TiTa2W6 (P-31m)

TiTa2W6 was derived from TiTa2Mo6 (P-31m) by replacing Mo by W.

Method
The geometry is from r2SCAN (VASP, 450 eV cutoff) under symmetry constraints. Values from the machine-learned potential SevenNet-0 follow a separate relaxation.

Computing times, on virtual CPUs of a shared Intel Xeon server
Method | k-points | One run
r2SCAN (VASP) | 5×5×12 | not given
r2SCAN (GPAW) | 5×5×12 | 4 min on 8 CPUs
mBEEF (VASP) | 5×5×12 | not given
SevenNet-0 | n/a | under 1 s on 1 CPU
One run is the wall time to compute the 9-atom cell from scratch, at fixed geometry with those k-points, plus any analysis of its bands, orbitals and charges, which differs between methods.

The density of states is a broadened average over interpolated bands, and can be 20% or more from the value at the Fermi level itself.

Structure
The crystal is trigonal (P-31m). Its primitive cell in POSCAR format:
TiTa2W6
1.0
7.7956 0 0
-3.8978 6.7512 0
0 0 2.7936
Ti W Ta
1 6 2
Direct
0 0 0
0.3311 0 0.3447
0.6689 0 0.6553
0 0.3311 0.3447
0 0.6689 0.6553
0.6689 0.6689 0.3447
0.3311 0.3311 0.6553
0.3333 0.6667 0
0.6667 0.3333 0

Properties
Method | Formation energy (eV/atom) | Volume per atom (Å³) | Bulk modulus (GPa) | Density of states at E_F (states/eV per atom)
r2SCAN | −0.073 | 16.34 | n/a | 0.66
SevenNet-0 | −0.231 | 16.62 | 272 | n/a

It has no band gap in r2SCAN, and the states at the Fermi level are mainly W d and Ti d.

Stability
At 0 K, SevenNet-0 finds no imaginary vibration in a supercell of 36 atoms.